Relaxed structures: Nb4O5

In Nb4O5, one Nb atom in 16 was replaced by Zr or Bi. All runs used one cell of 36 atoms, in which the atoms and the lattice relaxed.

Zr substituting for Nb in Nb4O5 (P42/nmc), 1 in 16, relaxed in r2SCAN:
36
Lattice="6.6571 -0.0059 4.8557 0 6.6807 4.8472 -6.6571 -0.0059 4.8557" pbc="T T T"
O -0.012 0.002 2.467
Nb 0.003 1.977 3.415
Nb 3.329 1.337 3.836
Nb -3.329 1.533 3.929
O -5.225 1.399 4.837
O -1.432 1.399 4.837
O 1.421 1.432 4.84
O 3.329 3.277 4.907
O 1.389 5.257 4.863
Nb -1.329 3.344 5.859
Nb 1.325 3.327 5.88
Nb 1.99 0.006 6.211
Nb 4.667 0.006 6.211
Nb -4.683 0.009 6.294
Nb -1.974 0.009 6.294
O 0.012 -0.004 7.322
O -4.757 1.916 7.274
O -1.9 1.916 7.274
O 1.916 1.893 7.3
O 4.741 1.893 7.3
O -4.769 4.785 7.251
O -1.888 4.785 7.251
O 1.896 4.78 7.27
O 4.761 4.78 7.27
Nb -0.003 1.971 8.271
Nb 0.003 4.712 8.266
Nb 3.329 5.338 8.681
Zr -3.329 5.055 8.773
O -1.421 1.426 9.696
O 3.329 3.328 9.668
O 1.427 5.242 9.692
O 5.23 5.242 9.692
O -1.389 5.251 9.719
Nb -1.325 3.321 10.736
Nb 1.329 3.338 10.714
Nb -0.003 4.706 13.122

Zr substituting for Nb in Nb4O5 (P42/nmc), 1 in 16, relaxed in PBEsol:
36
Lattice="6.6388 -0.0076 4.7943 0 6.6331 4.7836 -6.6388 -0.0076 4.7943" pbc="T T T"
O -0.007 -0.001 2.408
Nb 0.001 1.96 3.369
Nb 3.319 1.343 3.806
Nb -3.319 1.4 3.827
O -1.41 1.399 4.788
O 1.416 1.418 4.781
O 1.362 5.213 4.814
O 3.319 3.267 4.851
Nb -1.356 3.312 5.755
Nb 1.338 3.308 5.78
Nb -4.681 0.007 6.219
Nb -1.958 0.007 6.219
Nb 1.958 0.008 6.192
Nb 4.681 0.008 6.192
O 0.007 -0.009 7.202
O -4.737 1.905 7.186
O -1.902 1.905 7.186
O 1.901 1.902 7.192
O 4.738 1.902 7.192
O -4.763 4.728 7.155
O -1.875 4.728 7.155
O 1.894 4.738 7.183
O 4.745 4.738 7.183
Nb -0.001 1.953 8.163
Nb 0.003 4.675 8.158
Zr -3.319 5.114 8.637
Nb 3.319 5.279 8.593
O -1.416 1.411 9.575
O 1.41 1.391 9.582
O 3.319 3.298 9.557
O -1.362 5.205 9.608
O 1.422 5.206 9.574
O 5.217 5.206 9.574
Nb 1.356 3.305 10.549
Nb -1.338 3.301 10.574
Nb -0.003 4.668 12.952

Bi substituting for Nb in Nb4O5 (P42/nmc), 1 in 16, relaxed in r2SCAN:
36
Lattice="6.76 -0.0035 4.8857 0 6.66 4.8804 -6.76 -0.0035 4.8857" pbc="T T T"
Nb 1.971 0.02 1.469
O 0.061 0.027 2.459
Nb -0.005 1.955 3.445
Nb 3.38 1.397 3.845
Nb -3.38 1.622 3.987
O -5.294 1.366 4.859
O -1.466 1.366 4.859
O 1.431 1.402 4.855
O -3.38 3.325 4.917
O 1.247 5.22 4.953
O 3.38 3.08 5.164
Nb -1.325 3.332 5.898
Nb 1.365 3.292 5.899
Nb 2.026 -0.003 6.213
Nb 4.734 -0.003 6.213
Nb -1.971 0.016 6.355
O -5.052 4.815 7.223
O -1.708 4.815 7.223
O -0.061 0.023 7.345
O -4.834 1.932 7.322
O -1.926 1.932 7.322
O 1.935 4.759 7.306
O 4.825 4.759 7.306
O 1.944 1.842 7.358
O 4.816 1.842 7.358
Nb 0.005 1.952 8.331
Nb 0.05 4.697 8.32
Nb 6.71 4.697 8.32
Nb 3.38 5.35 8.71
Bi -3.38 5.259 8.8
O -1.431 1.398 9.741
O 1.489 5.229 9.712
O 5.271 5.229 9.712
O -1.247 5.217 9.839
Nb -1.365 3.289 10.784
Nb 1.325 3.328 10.783

Bi substituting for Nb in Nb4O5 (P42/nmc), 1 in 16, relaxed in PBEsol:
36
Lattice="6.742 -0.0091 4.8294 0 6.6116 4.8164 -6.742 -0.0091 4.8294" pbc="T T T"
Nb 1.967 0.017 1.449
O 0.05 0.024 2.413
Nb -0.001 1.942 3.394
Nb 3.371 1.38 3.811
Nb -3.371 1.501 3.88
O -5.309 1.359 4.807
O -1.433 1.359 4.807
O 1.427 1.381 4.793
O -3.371 3.286 4.87
O 1.221 5.173 4.903
O 3.371 3.04 5.129
Nb -1.364 3.295 5.787
Nb 1.367 3.267 5.807
Nb 1.997 0.011 6.201
Nb 4.745 0.011 6.201
Nb -1.967 0.007 6.279
O -5.063 4.762 7.137
O -1.679 4.762 7.137
O -0.05 0.015 7.243
O -4.81 1.916 7.234
O -1.932 1.916 7.234
O 1.935 4.718 7.221
O 4.807 4.718 7.221
O 1.913 1.865 7.259
O 4.829 1.865 7.259
Nb 0.001 1.933 8.223
Nb 0.061 4.665 8.224
Nb 6.681 4.665 8.224
Nb 3.371 5.291 8.628
Bi -3.371 5.246 8.673
O -1.427 1.372 9.622
O 1.49 5.194 9.612
O 5.252 5.194 9.612
O -1.221 5.164 9.732
Nb -1.367 3.258 10.636
Nb 1.364 3.286 10.616
